Monoclinic Li4MnVO6 from first principles

The starting structure is that of Li4CrMnO6 (C2/c), with Cr replaced by V.

Method
VASP relaxed the atoms and the lattice in PBE+U, with PBE PAW potentials (Li_sv, O, V_pv, Mn_pv), a 520 eV cutoff, Gaussian smearing of 0.05 eV, U = 3.25 eV on V d, U = 3.9 eV on Mn d and 5×5×3 k-points along the computed cell's own vectors. r2SCAN was run once at that geometry, with no U, from the same starting spins. The spins are collinear and spin–orbit coupling is left out, so no moment has an orbital part. An atom's moment is the part within a sphere round it, so the atoms' moments needn't add up to the cell's. In a test, such moments on V to Ni lay typically 0.2 to 0.4 μB from measured ordered moments. In a test, a search of spin orders like the one below ended with antiparallel spins for three in four known antiferromagnets, and with parallel ones for seven in eight ferromagnets.

Computing times, on virtual CPUs of a shared Intel Xeon server
Method | k-points | Work | Runs | Total CPU time
PBE+U (VASP) | 5×5×3 | 1 cell of 24 atoms, relaxed | 4 | 1.8 h
r2SCAN (VASP) | 5×5×3 | 1 cell of 24 atoms, fixed geometry | 1 | 43 min
A total includes any relaxation, mostly from another method's geometry, and further runs for band edges, spin states, other properties or references, whose cells and meshes can differ.

The PBE+U formation energy is against the pure elements, each relaxed by the same method but with no U on V or Mn. It includes the fitted corrections of Wang et al. (2021) that the Materials Project uses: −0.687 eV for each O, −1.700 eV for each V and −1.668 eV for each Mn. In a test on known compounds, such values lay typically 0.05 eV per atom from measured enthalpies, and over 0.18 in one case of ten. It doesn't show whether the crystal is stable against other compounds.

Structure
The crystal is monoclinic (C2/c). Its 24-atom cell in extended XYZ format, in Å:
24
Lattice="2.5289 -4.3555 -0.0007 2.5289 4.3555 -0.0007 -1.5522 0 9.5826" pbc="T T T"
Li 1.264 -2.178 0
Li 0.488 2.178 4.791
Li 1.365 -2.186 7.186
Li 2.141 2.186 2.395
Li 0.424 -0.769 4.77
Li -0.352 0.769 9.561
Li 3.857 -0.769 0.02
Li 3.081 0.769 4.811
O 1.438 -2.193 3.492
O 2.843 -2.193 1.298
O 0.662 2.193 8.283
O 2.067 2.193 6.089
O 0.448 -0.629 8.255
O 2.282 -0.629 6.117
O 1.224 0.629 3.464
O 3.058 0.629 1.326
O 0.486 -0.606 1.314
O -0.29 0.606 6.105
O 3.796 -0.606 3.476
O 3.02 0.606 8.267
V 2.141 -0.71 2.395
V 1.365 0.71 7.186
Mn 1.365 3.635 7.186
Mn 2.141 -3.635 2.395

Spin moments in μB, in the same order of atoms:
PBE+U: 0.00 0.00 0.00 0.00 0.00 0.00 0.00 0.00 −0.03 −0.03 −0.03 −0.03 −0.04 −0.04 −0.04 −0.04 −0.03 −0.03 −0.03 −0.03 1.01 1.01 3.10 3.10
r2SCAN: 0.00 0.00 0.00 0.00 0.00 0.00 0.00 0.00 0.00 0.00 0.00 0.00 −0.01 −0.01 −0.01 −0.01 0.01 0.01 0.01 0.01 0.97 0.97 2.92 2.92

Results
Property | Method and value
Net spin moment of the 24-atom cell | PBE+U gives 8.00 μB, r2SCAN gives 8.00 μB
Formation energy | PBE+U gives −2.338 eV/atom
Volume | PBE+U gives 8.80 Å³ per atom

In PBE+U the state given has parallel spins, and a gap at the computed k-points. Its spins started with sizes of 3 μB on V and 5 μB on Mn. The crystal was first relaxed from a start with parallel spins, and two other patterns of signs were then tried at that geometry. The first state is the one given. The nearest other had antiparallel spins that cancel, and lay within 1 meV per atom of Mn or V of it, above or below. So small a difference leaves the true order open. The relaxation kept the symmetry of the atoms and their starting spins. Any distortions of under 0.02 Å were then averaged out.